Computed properties of Pb4ZnS4Te (I4/m)

Pb4ZnS4Te was modelled from Pb4HgS4Te (I4/m; itself made from PbS by substitution) by replacing Hg by Zn.

We optimised the atoms and lattice with plane-wave r2SCAN in VASP, keeping the symmetry. We then ran the hybrid HSE06 (VASP) on the result. For comparison we relaxed it with PBEsol (VASP).

Computing times, on virtual CPUs of a shared Intel Xeon server
Method | k-points | One run
r2SCAN (VASP) | 6×6×6 | not given
r2SCAN (GPAW) | 6×6×6 | 19 min on 8 CPUs
PBEsol (VASP) | 6×6×6 | not given
mBEEF (VASP) | 6×6×6 | not given
HSE06 (VASP) | 6×6×6 | not given
One run is the wall time to compute the 10-atom cell from scratch, at fixed geometry with those k-points, plus any analysis of its bands, orbitals and charges, which differs between methods. HSE06 (VASP) takes its exact exchange from every second k-point along each axis.

A machine-learned potential finds that this structure, once disturbed, distorts and gains at least 43 meV per atom. Spin-orbit coupling is left out of the properties listed below, though the crystal holds Pb and Te. The formation energy's elemental references include the S8 molecule.

The crystal is tetragonal (I4/m). Its primitive cell in fractional coordinates:
a, b, c = 7.296, 7.296, 7.296 Å; α, β, γ = 99.48°, 99.48°, 132.11°
S 0.6039 0.245 0.8489
S 0.245 0.3961 0.6411
S 0.755 0.6039 0.3589
S 0.3961 0.755 0.1511
Te 0 0 0
Zn 0.5 0.5 0
Pb 0.1141 0.6878 0.8019
Pb 0.6878 0.8859 0.5737
Pb 0.3122 0.1141 0.4263
Pb 0.8859 0.3122 0.1981

Zn has 4 S at 2.60 and 2 Te at 2.96 Å.

Band gap (eV): r2SCAN gives 0.66, HSE06 gives 0.98, PBEsol gives 0.21
Formation energy (eV/atom): r2SCAN gives −0.564, PBEsol gives −0.439
Volume per atom (Å³): r2SCAN gives 26.34, PBEsol gives 25.23
Harmonic-mean electron mass (m_e): r2SCAN gives 0.234
Harmonic-mean hole mass (m_e): r2SCAN gives 0.41

In r2SCAN the gap is indirect; the valence edge is mainly S p and Te p; the conduction edge is mainly Pb p and Zn s.

At 0 K, the machine-learned potential MACE-MPA-0 finds it unstable, with imaginary vibration at the zone centre (down to 64i cm⁻¹).